Relaxed structures: RuPdSi4

In RuPdSi4, one Si atom in 16 (10-fold site) was replaced by Ga or Ge. All runs used one cell of 24 atoms, in which the atoms and the lattice relaxed.

Ga substituting for Si (10-fold site) in RuPdSi4 (R-3m), 1 in 16, relaxed in PBE (VASP):
{"group": "R3m", "cell": {"a": 8.186, "c": 19.668}, "sites": [["Ga", "3a", 0, 0, 0.1279], ["Pd", "3a", 0, 0, 0.9962], ["Pd", "9b", 0.0003, 0.5001, 0.0004], ["Ru", "3a", 0, 0, 0.4992], ["Ru", "9b", 0.0082, 0.5041, 0.5015], ["Si", "3a", 0, 0, 0.3753], ["Si", "3a", 0, 0, 0.6238], ["Si", "3a", 0, 0, 0.8678], ["Si", "9b", 0.0002, 0.5001, 0.3762], ["Si", "9b", 0.0013, 0.5007, 0.1303], ["Si", "9b", 0.1673, 0.3345, 0.9582], ["Si", "9b", 0.1676, 0.3351, 0.2035]]}

Ge substituting for Si (10-fold site) in RuPdSi4 (R-3m), 1 in 16, relaxed in PBE (VASP):
{"group": "R3m", "cell": {"a": 8.125, "c": 19.959}, "sites": [["Ge", "3a", 0, 0, 0.3732], ["Pd", "3a", 0, 0, 0.5024], ["Pd", "9b", 0.1671, 0.3342, 0.8332], ["Ru", "3a", 0, 0, 0.0011], ["Ru", "9b", 0.1696, 0.3391, 0.3323], ["Si", "3a", 0, 0, 0.1227], ["Si", "3a", 0, 0, 0.6283], ["Si", "3a", 0, 0, 0.8784], ["Si", "9b", 0, 0.5, 0.3719], ["Si", "9b", 0.0005, 0.5003, 0.8776], ["Si", "9b", 0.0027, 0.5014, 0.6273], ["Si", "9b", 0.168, 0.3361, 0.4557]]}
